Orthorhombic KYGa2Sb2 from first principles

The starting structure is that of BaSi2 (P6/mmm), with Si replaced by equal parts of Ga and Sb and Ba replaced by equal parts of K and Y in one ordered arrangement.

VASP relaxed the cell in PBE, with PBE PAW potentials (K_sv, Ga_d, Y_sv, Sb), a 450 eV cutoff, Gaussian smearing of 0.1 eV. A copy was also relaxed with the machine-learned potential SevenNet-l3i5.

Computing times, on virtual CPUs of a shared server
Method | k-points | One run
PBE (VASP) | 9×10×4 | 3.1 min on 2 CPUs
SevenNet-l3i5 | n/a | under 1 s on 1 CPU
One run is the wall time to compute the 6-atom cell from scratch, at fixed geometry with those k-points, plus any analysis of its bands, orbitals and charges, which differs between methods.

A machine-learned potential finds that this structure, once disturbed, distorts and gains at least 68 meV per atom. The density of states is a broadened average over interpolated bands, and can be 20% or more from the value at the Fermi level itself. The k-mesh alone can make changes of about 3% in the density of states, so its trend here is hardly resolved.

Orthorhombic, Pmm2 (No. 25), with a = 4.153 Å, b = 4.292 Å, c = 9.965 Å
K 1b (0, 1/2, 0.490)
Ga 1d (1/2, 1/2, 0.138), 1c (1/2, 0, 0.695)
Y 1a (0, 0, 0.018)
Sb 1c (1/2, 0, 0.285), 1d (1/2, 1/2, 0.872)

Property | Method and value
Formation energy (eV/atom) | PBE gives −0.372, SevenNet-l3i5 gives −0.410
Volume per atom (Å³) | PBE gives 29.60, SevenNet-l3i5 gives 30.00
Density of states at E_F (states/eV per atom) | PBE gives 0.35

It has no band gap in PBE, and the states at the Fermi level are mainly Y d and Ga p. Local-orbital PBEsol in the program CP2K has no result, as it failed a test of convergence.

At 0 K, SevenNet-l3i5 finds it unstable, with imaginary vibration at the zone centre (down to 59i cm⁻¹).